Relaxed structures: Nb2In

In Nb2In, one Nb atom in 18 was replaced by V, Cr or Ta. All runs used one cell of 27 atoms, in which the atoms and the lattice relaxed.

Nb2In (I4/mmm), relaxed in r2SCAN+rVV10:
{"group": "I4/mmm", "cell": {"a": 3.491, "c": 9.422}, "sites": [["In", "2a", 0, 0, 0], ["Nb", "4e", 0, 0, 0.3209]]}

Nb2In (I4/mmm), relaxed in HSE12s:
{"group": "I4/mmm", "cell": {"a": 3.482, "c": 9.489}, "sites": [["In", "2a", 0, 0, 0], ["Nb", "4e", 0, 0, 0.3189]]}

V substituting for Nb in Nb2In (I4/mmm), 1 in 18, relaxed in r2SCAN:
{"group": "I4mm", "cell": {"a": 10.453, "c": 9.477}, "sites": [["In", "2a", 0, 0, 0.3345], ["In", "8c", 0.1636, 0.1636, 0.8342], ["In", "8d", 0, 0.3337, 0.3329], ["Nb", "2a", 0, 0, 0.6499], ["Nb", "8c", 0.164, 0.164, 0.1527], ["Nb", "8c", 0.1674, 0.1674, 0.5125], ["Nb", "8d", 0, 0.3322, 0.0123], ["Nb", "8d", 0, 0.3332, 0.6532], ["V", "2a", 0, 0, 0.0246]]}

V substituting for Nb in Nb2In (I4/mmm), 1 in 18, relaxed in PBEsol:
{"group": "I4mm", "cell": {"a": 10.375, "c": 9.37}, "sites": [["In", "2a", 0, 0, 0.3344], ["In", "8c", 0.1636, 0.1636, 0.8341], ["In", "8d", 0, 0.3336, 0.333], ["Nb", "2a", 0, 0, 0.6503], ["Nb", "8c", 0.164, 0.164, 0.153], ["Nb", "8c", 0.1674, 0.1674, 0.5121], ["Nb", "8d", 0, 0.3323, 0.012], ["Nb", "8d", 0, 0.3333, 0.6537], ["V", "2a", 0, 0, 0.0238]]}

V substituting for Nb in Nb2In (I4/mmm), 1 in 18, relaxed in r2SCAN+rVV10:
{"group": "I4mm", "cell": {"a": 10.426, "c": 9.426}, "sites": [["In", "2a", 0, 0, 0.3344], ["In", "8c", 0.1636, 0.1636, 0.8342], ["In", "8d", 0, 0.3336, 0.3329], ["Nb", "2a", 0, 0, 0.6507], ["Nb", "8c", 0.164, 0.164, 0.1532], ["Nb", "8c", 0.1674, 0.1674, 0.5119], ["Nb", "8d", 0, 0.3323, 0.0117], ["Nb", "8d", 0, 0.3333, 0.6538], ["V", "2a", 0, 0, 0.0236]]}

V substituting for Nb in Nb2In (I4/mmm), 1 in 18, relaxed in HSE06:
{"group": "I4mm", "cell": {"a": 10.405, "c": 9.5}, "sites": [["In", "2a", 0, 0, 0.3348], ["In", "8c", 0.1634, 0.1634, 0.8341], ["In", "8d", 0, 0.3334, 0.3328], ["Nb", "2a", 0, 0, 0.6474], ["Nb", "8c", 0.1635, 0.1635, 0.1508], ["Nb", "8c", 0.1674, 0.1674, 0.5143], ["Nb", "8d", 0, 0.3322, 0.0135], ["Nb", "8d", 0, 0.3332, 0.6518], ["V", "2a", 0, 0, 0.0285]]}

V substituting for Nb in Nb2In (I4/mmm), 1 in 18, relaxed in HSE12s:
{"group": "I4mm", "cell": {"a": 10.396, "c": 9.506}, "sites": [["In", "2a", 0, 0, 0.3347], ["In", "8c", 0.1633, 0.1633, 0.8341], ["In", "8d", 0, 0.3334, 0.3327], ["Nb", "2a", 0, 0, 0.6472], ["Nb", "8c", 0.1638, 0.1638, 0.1511], ["Nb", "8c", 0.1675, 0.1675, 0.5141], ["Nb", "8d", 0, 0.3321, 0.0134], ["Nb", "8d", 0, 0.3332, 0.6518], ["V", "2a", 0, 0, 0.0292]]}

Cr substituting for Nb in Nb2In (I4/mmm), 1 in 18, relaxed in r2SCAN:
{"group": "I4mm", "cell": {"a": 10.426, "c": 9.497}, "sites": [["Cr", "2a", 0, 0, 0.0333], ["In", "2a", 0, 0, 0.339], ["In", "8c", 0.1632, 0.1632, 0.8335], ["In", "8d", 0, 0.3333, 0.3328], ["Nb", "2a", 0, 0, 0.6489], ["Nb", "8c", 0.16, 0.16, 0.1511], ["Nb", "8c", 0.1679, 0.1679, 0.5126], ["Nb", "8d", 0, 0.3322, 0.012], ["Nb", "8d", 0, 0.3337, 0.6528]]}

Cr substituting for Nb in Nb2In (I4/mmm), 1 in 18, relaxed in PBEsol:
{"group": "I4mm", "cell": {"a": 10.348, "c": 9.397}, "sites": [["Cr", "2a", 0, 0, 0.0327], ["In", "2a", 0, 0, 0.3385], ["In", "8c", 0.1632, 0.1632, 0.8336], ["In", "8d", 0, 0.3331, 0.3328], ["Nb", "2a", 0, 0, 0.6494], ["Nb", "8c", 0.1604, 0.1604, 0.1512], ["Nb", "8c", 0.1679, 0.1679, 0.5125], ["Nb", "8d", 0, 0.3324, 0.0117], ["Nb", "8d", 0, 0.3337, 0.6531]]}

Cr substituting for Nb in Nb2In (I4/mmm), 1 in 18, relaxed in r2SCAN+rVV10:
{"group": "I4mm", "cell": {"a": 10.401, "c": 9.445}, "sites": [["Cr", "2a", 0, 0, 0.0322], ["In", "2a", 0, 0, 0.3389], ["In", "8c", 0.1631, 0.1631, 0.8336], ["In", "8d", 0, 0.3333, 0.3328], ["Nb", "2a", 0, 0, 0.6497], ["Nb", "8c", 0.1603, 0.1603, 0.1518], ["Nb", "8c", 0.1679, 0.1679, 0.5119], ["Nb", "8d", 0, 0.3323, 0.0114], ["Nb", "8d", 0, 0.3337, 0.6534]]}

Cr substituting for Nb in Nb2In (I4/mmm), 1 in 18, relaxed in HSE06:
{"group": "I4mm", "cell": {"a": 10.374, "c": 9.526}, "sites": [["Cr", "2a", 0, 0, 0.0354], ["In", "2a", 0, 0, 0.3406], ["In", "8c", 0.163, 0.163, 0.8331], ["In", "8d", 0, 0.3337, 0.3328], ["Nb", "2a", 0, 0, 0.6458], ["Nb", "8c", 0.1587, 0.1587, 0.1505], ["Nb", "8c", 0.168, 0.168, 0.5135], ["Nb", "8d", 0, 0.3321, 0.0132], ["Nb", "8d", 0, 0.3335, 0.6514]]}

Cr substituting for Nb in Nb2In (I4/mmm), 1 in 18, relaxed in HSE12s:
{"group": "I4mm", "cell": {"a": 10.359, "c": 9.547}, "sites": [["Cr", "2a", 0, 0, 0.0341], ["In", "2a", 0, 0, 0.3416], ["In", "8c", 0.1629, 0.1629, 0.8329], ["In", "8d", 0, 0.334, 0.3329], ["Nb", "2a", 0, 0, 0.6444], ["Nb", "8c", 0.1584, 0.1584, 0.1513], ["Nb", "8c", 0.1684, 0.1684, 0.5132], ["Nb", "8d", 0, 0.3318, 0.0135], ["Nb", "8d", 0, 0.3332, 0.6512]]}

Ta substituting for Nb in Nb2In (I4/mmm), 1 in 18, relaxed in r2SCAN:
{"group": "I4mm", "cell": {"a": 10.498, "c": 9.469}, "sites": [["In", "2a", 0, 0, 0.3334], ["In", "8c", 0.1666, 0.1666, 0.8332], ["In", "8d", 0, 0.3336, 0.3334], ["Nb", "2a", 0, 0, 0.6541], ["Nb", "8c", 0.1666, 0.1666, 0.5131], ["Nb", "8c", 0.1669, 0.1669, 0.1537], ["Nb", "8d", 0, 0.3327, 0.0131], ["Nb", "8d", 0, 0.3335, 0.6532], ["Ta", "2a", 0, 0, 0.0133]]}

Ta substituting for Nb in Nb2In (I4/mmm), 1 in 18, relaxed in PBEsol:
{"group": "I4mm", "cell": {"a": 10.422, "c": 9.36}, "sites": [["In", "2a", 0, 0, 0.3335], ["In", "8c", 0.1667, 0.1667, 0.8332], ["In", "8d", 0, 0.3336, 0.3334], ["Nb", "2a", 0, 0, 0.6546], ["Nb", "8c", 0.1666, 0.1666, 0.5126], ["Nb", "8c", 0.1669, 0.1669, 0.1543], ["Nb", "8d", 0, 0.3328, 0.0127], ["Nb", "8d", 0, 0.3335, 0.6537], ["Ta", "2a", 0, 0, 0.0126]]}

Ta substituting for Nb in Nb2In (I4/mmm), 1 in 18, relaxed in r2SCAN+rVV10:
{"group": "I4mm", "cell": {"a": 10.471, "c": 9.418}, "sites": [["In", "2a", 0, 0, 0.3334], ["In", "8c", 0.1666, 0.1666, 0.8332], ["In", "8d", 0, 0.3336, 0.3334], ["Nb", "2a", 0, 0, 0.6547], ["Nb", "8c", 0.1666, 0.1666, 0.5124], ["Nb", "8c", 0.1669, 0.1669, 0.1544], ["Nb", "8d", 0, 0.3327, 0.0124], ["Nb", "8d", 0, 0.3335, 0.6539], ["Ta", "2a", 0, 0, 0.0126]]}

Ta substituting for Nb in Nb2In (I4/mmm), 1 in 18, relaxed in HSE06:
{"group": "I4mm", "cell": {"a": 10.455, "c": 9.48}, "sites": [["In", "2a", 0, 0, 0.3335], ["In", "8c", 0.1669, 0.1669, 0.8331], ["In", "8d", 0, 0.3335, 0.3334], ["Nb", "2a", 0, 0, 0.6531], ["Nb", "8c", 0.1666, 0.1666, 0.5147], ["Nb", "8c", 0.1669, 0.1669, 0.1523], ["Nb", "8d", 0, 0.3328, 0.0144], ["Nb", "8d", 0, 0.3336, 0.652], ["Ta", "2a", 0, 0, 0.0138]]}

Ta substituting for Nb in Nb2In (I4/mmm), 1 in 18, relaxed in HSE12s:
{"group": "I4mm", "cell": {"a": 10.446, "c": 9.484}, "sites": [["In", "2a", 0, 0, 0.3335], ["In", "8c", 0.1669, 0.1669, 0.8331], ["In", "8d", 0, 0.3335, 0.3334], ["Nb", "2a", 0, 0, 0.6532], ["Nb", "8c", 0.1666, 0.1666, 0.5146], ["Nb", "8c", 0.167, 0.167, 0.1524], ["Nb", "8d", 0, 0.3328, 0.0143], ["Nb", "8d", 0, 0.3336, 0.652], ["Ta", "2a", 0, 0, 0.0137]]}
